Relaxed structures: HfSiC2

Biaxial strain was applied to HfSiC2 in the (0001) plane. Positive strain is tensile. Indices refer to the conventional cell of the ordered crystal (R3m). The atoms and the rest of the lattice relaxed, so that the only stress is the imposed one.

HfSiC2 (R3m), relaxed in PBEsol (VASP):
{"group": "R3m", "cell": {"a": 3.282, "c": 66.598}, "sites": [["C", "3a", 0, 0, 0.0343], ["C", "3a", 0, 0, 0.155], ["C", "3a", 0, 0, 0.2843], ["C", "3a", 0, 0, 0.4511], ["C", "3a", 0, 0, 0.5253], ["C", "3a", 0, 0, 0.6546], ["C", "3a", 0, 0, 0.738], ["C", "3a", 0, 0, 0.9048], ["Hf", "3a", 0, 0, 0.0013], ["Hf", "3a", 0, 0, 0.251], ["Hf", "3a", 0, 0, 0.4179], ["Hf", "3a", 0, 0, 0.8723], ["Si", "3a", 0, 0, 0.1262], ["Si", "3a", 0, 0, 0.4971], ["Si", "3a", 0, 0, 0.6262], ["Si", "3a", 0, 0, 0.7095]]}

HfSiC2 (R3m), -3% biaxial strain in the (0001) plane, relaxed in PBEsol (VASP):
{"group": "R3m", "cell": {"a": 3.184, "c": 67.627}, "sites": [["C", "3a", 0, 0, 0.0344], ["C", "3a", 0, 0, 0.1549], ["C", "3a", 0, 0, 0.2843], ["C", "3a", 0, 0, 0.4512], ["C", "3a", 0, 0, 0.5247], ["C", "3a", 0, 0, 0.6542], ["C", "3a", 0, 0, 0.7376], ["C", "3a", 0, 0, 0.9045], ["Hf", "3a", 0, 0, 0.0017], ["Hf", "3a", 0, 0, 0.2515], ["Hf", "3a", 0, 0, 0.4184], ["Hf", "3a", 0, 0, 0.8724], ["Si", "3a", 0, 0, 0.1264], ["Si", "3a", 0, 0, 0.4969], ["Si", "3a", 0, 0, 0.6262], ["Si", "3a", 0, 0, 0.7096]]}

HfSiC2 (R3m), -1.5% biaxial strain in the (0001) plane, relaxed in PBEsol (VASP):
{"group": "R3m", "cell": {"a": 3.233, "c": 67.119}, "sites": [["C", "3a", 0, 0, 0.0344], ["C", "3a", 0, 0, 0.1549], ["C", "3a", 0, 0, 0.2843], ["C", "3a", 0, 0, 0.4512], ["C", "3a", 0, 0, 0.525], ["C", "3a", 0, 0, 0.6544], ["C", "3a", 0, 0, 0.7378], ["C", "3a", 0, 0, 0.9046], ["Hf", "3a", 0, 0, 0.0015], ["Hf", "3a", 0, 0, 0.2513], ["Hf", "3a", 0, 0, 0.4182], ["Hf", "3a", 0, 0, 0.8724], ["Si", "3a", 0, 0, 0.1263], ["Si", "3a", 0, 0, 0.497], ["Si", "3a", 0, 0, 0.6262], ["Si", "3a", 0, 0, 0.7096]]}

HfSiC2 (R3m), +1.5% biaxial strain in the (0001) plane, relaxed in PBEsol (VASP):
{"group": "R3m", "cell": {"a": 3.332, "c": 66.064}, "sites": [["C", "3a", 0, 0, 0.095], ["C", "3a", 0, 0, 0.2619], ["C", "3a", 0, 0, 0.3452], ["C", "3a", 0, 0, 0.4743], ["C", "3a", 0, 0, 0.549], ["C", "3a", 0, 0, 0.7158], ["C", "3a", 0, 0, 0.8449], ["C", "3a", 0, 0, 0.9657], ["Hf", "3a", 0, 0, 0.1278], ["Hf", "3a", 0, 0, 0.5823], ["Hf", "3a", 0, 0, 0.7492], ["Hf", "3a", 0, 0, 0.999], ["Si", "3a", 0, 0, 0.2905], ["Si", "3a", 0, 0, 0.3738], ["Si", "3a", 0, 0, 0.5028], ["Si", "3a", 0, 0, 0.8739]]}

HfSiC2 (R3m), +3% biaxial strain in the (0001) plane, relaxed in PBEsol (VASP):
{"group": "R3m", "cell": {"a": 3.381, "c": 65.516}, "sites": [["C", "3a", 0, 0, 0.0342], ["C", "3a", 0, 0, 0.1552], ["C", "3a", 0, 0, 0.2841], ["C", "3a", 0, 0, 0.451], ["C", "3a", 0, 0, 0.526], ["C", "3a", 0, 0, 0.655], ["C", "3a", 0, 0, 0.7383], ["C", "3a", 0, 0, 0.9052], ["Hf", "3a", 0, 0, 0.0008], ["Hf", "3a", 0, 0, 0.2505], ["Hf", "3a", 0, 0, 0.4174], ["Hf", "3a", 0, 0, 0.8722], ["Si", "3a", 0, 0, 0.126], ["Si", "3a", 0, 0, 0.4974], ["Si", "3a", 0, 0, 0.6262], ["Si", "3a", 0, 0, 0.7095]]}

HfSiC2 (R3m), +3% biaxial strain in the (0001) plane, other dimensions held, relaxed in PBEsol (VASP):
{"group": "R3m", "cell": {"a": 3.381, "c": 66.598}, "sites": [["C", "3a", 0, 0, 0.0341], ["C", "3a", 0, 0, 0.1552], ["C", "3a", 0, 0, 0.2841], ["C", "3a", 0, 0, 0.4509], ["C", "3a", 0, 0, 0.5259], ["C", "3a", 0, 0, 0.6549], ["C", "3a", 0, 0, 0.7382], ["C", "3a", 0, 0, 0.9051], ["Hf", "3a", 0, 0, 0.0009], ["Hf", "3a", 0, 0, 0.2506], ["Hf", "3a", 0, 0, 0.4175], ["Hf", "3a", 0, 0, 0.8722], ["Si", "3a", 0, 0, 0.1262], ["Si", "3a", 0, 0, 0.4974], ["Si", "3a", 0, 0, 0.6262], ["Si", "3a", 0, 0, 0.7096]]}
